Relaxed structures: K2AgAs

Superlattices of K2AgAs and K2AgP were built with (001) interfaces. Each has n planes of As and then n of P, and n was varied. Each stands free: its atoms and lattice relaxed, so the two kinds of layer share one in-plane lattice. The two pure crystals are given unstrained, in the same structure.

K4Ag2AsP (Amm2), 1 + 1 superlattice, relaxed in r2SCAN (VASP):
{"group": "Amm2", "cell": {"a": 5.976, "b": 9.91, "c": 7.816}, "sites": [["Ag", "4c", 0.2524, 0, 0.5057], ["As", "2a", 0, 0, 0.244], ["K", "4d", 0, 0.1695, 0.8564], ["K", "4e", 0.5, 0.1718, 0.1389], ["P", "2b", 0.5, 0, 0.7541]]}

K4Ag2AsP (Amm2), 1 + 1 superlattice, relaxed in PBE (Quantum ESPRESSO):
{"group": "Amm2", "cell": {"a": 6.094, "b": 10.021, "c": 7.839}, "sites": [["Ag", "4c", 0.2529, 0, 0.506], ["As", "2a", 0, 0, 0.2438], ["K", "4d", 0, 0.171, 0.8555], ["K", "4e", 0.5, 0.1732, 0.1395], ["P", "2b", 0.5, 0, 0.7541]]}

K4Ag2AsP (C2/m), 2 + 2 superlattice, relaxed in PBE (Quantum ESPRESSO):
{"group": "C2/m", "cell": {"a": 7.841, "b": 10.026, "c": 12.193, "beta": 90.04}, "sites": [["Ag", "2b", 0, 0.5, 0], ["Ag", "2d", 0, 0.5, 0.5], ["Ag", "4i", 0.0045, 0.5, 0.7533], ["As", "4i", 0.241, 0, 0.6276], ["K", "8j", 0.1395, 0.1722, 0.8772], ["K", "8j", 0.145, 0.1718, 0.3729], ["P", "4i", 0.249, 0, 0.1222]]}

K2AgP (Cmcm), relaxed in r2SCAN (VASP):
{"group": "Cmcm", "cell": {"a": 9.823, "b": 7.712, "c": 5.936}, "sites": [["Ag", "4b", 0, 0.5, 0], ["K", "8g", 0.1703, 0.1399, 0.75], ["P", "4c", 0, 0.2484, 0.25]]}
